Relaxed structures: Cd

The outermost plane of Cd on both faces of a (001) film of Cd was replaced by Mn, Zn or Ag. The film has 5 atoms in its cell. They relaxed, at the in-plane lattice that an earlier step gave it.

A (001) film of Cd, about 11 Å thick, relaxed in PBE (GPAW):
5
Lattice="3.1905 0 0 0 3.1905 0 0 0 22.0259" pbc="T T F"
Cd 1.595 1.595 6.413
Cd 0 0 8.791
Cd 1.595 1.595 11.013
Cd 0 0 13.235
Cd 1.595 1.595 15.613

A (001) film of Cd, about 11 Å thick, relaxed in optB86b-vdW (VASP):
5
Lattice="3.1905 0 0 0 3.1905 0 0 0 22.0259" pbc="T T F"
Cd 1.595 1.595 6.644
Cd 0 0 8.868
Cd 1.595 1.595 11.013
Cd 0 0 13.158
Cd 1.595 1.595 15.382

A (001) film of Cd, about 11 Å thick, with Mn for the outermost Cd, spin-polarized, relaxed in PBE (GPAW):
5
Lattice="3.1905 0 0 0 3.1905 0 0 0 22.3264" pbc="T T F"
Mn 1.595 1.595 7.283
Cd 0 0 9.015
Cd 1.595 1.595 11.163
Cd 0 0 13.311
Mn 1.595 1.595 15.043

A (001) film of Cd, about 11 Å thick, with Mn for the outermost Cd, spin-polarized, relaxed in optB86b-vdW (VASP):
5
Lattice="3.1905 0 0 0 3.1905 0 0 0 22.3264" pbc="T T F"
Mn 1.595 1.595 7.396
Cd 0 0 9.071
Cd 1.595 1.595 11.163
Cd 0 0 13.255
Mn 1.595 1.595 14.931

A (001) film of Cd, about 11 Å thick, with Mn for the outermost Cd, spin-polarized, relaxed in vdW-DF2 (SIESTA):
5
Lattice="3.1905 0 0 0 3.1905 0 0 0 22.3264" pbc="T T F"
Mn 1.595 1.595 6.845
Cd 0 0 8.785
Cd 1.595 1.595 11.163
Cd 0 0 13.542
Mn 1.595 1.595 15.482

A (001) film of Cd, about 11 Å thick, with Zn for the outermost Cd, relaxed in PBE (GPAW):
5
Lattice="3.1905 0 0 0 3.1905 0 0 0 22.3264" pbc="T T F"
Zn 1.595 1.595 7.131
Cd 0 0 8.963
Cd 1.595 1.595 11.163
Cd 0 0 13.363
Zn 1.595 1.595 15.195

A (001) film of Cd, about 11 Å thick, with Zn for the outermost Cd, relaxed in optB86b-vdW (VASP):
5
Lattice="3.1905 0 0 0 3.1905 0 0 0 22.3264" pbc="T T F"
Zn 1.595 1.595 7.178
Cd 0 0 9.006
Cd 1.595 1.595 11.163
Cd 0 0 13.32
Zn 1.595 1.595 15.148

A (001) film of Cd, about 11 Å thick, with Ag for the outermost Cd, relaxed in PBE (GPAW):
5
Lattice="3.1905 0 0 0 3.1905 0 0 0 22.3264" pbc="T T F"
Ag 1.595 1.595 7.207
Cd 0 0 9.019
Cd 1.595 1.595 11.163
Cd 0 0 13.307
Ag 1.595 1.595 15.119

A (001) film of Cd, about 11 Å thick, with Ag for the outermost Cd, relaxed in optB86b-vdW (VASP):
5
Lattice="3.1905 0 0 0 3.1905 0 0 0 22.3264" pbc="T T F"
Ag 1.595 1.595 7.288
Cd 0 0 9.057
Cd 1.595 1.595 11.163
Cd 0 0 13.27
Ag 1.595 1.595 15.038

A (001) film of Cd, about 11 Å thick, with Ag for the outermost Cd, relaxed in vdW-DF2 (SIESTA):
5
Lattice="3.1905 0 0 0 3.1905 0 0 0 22.3264" pbc="T T F"
Ag 1.595 1.595 6.642
Cd 0 0 8.748
Cd 1.595 1.595 11.163
Cd 0 0 13.578
Ag 1.595 1.595 15.684
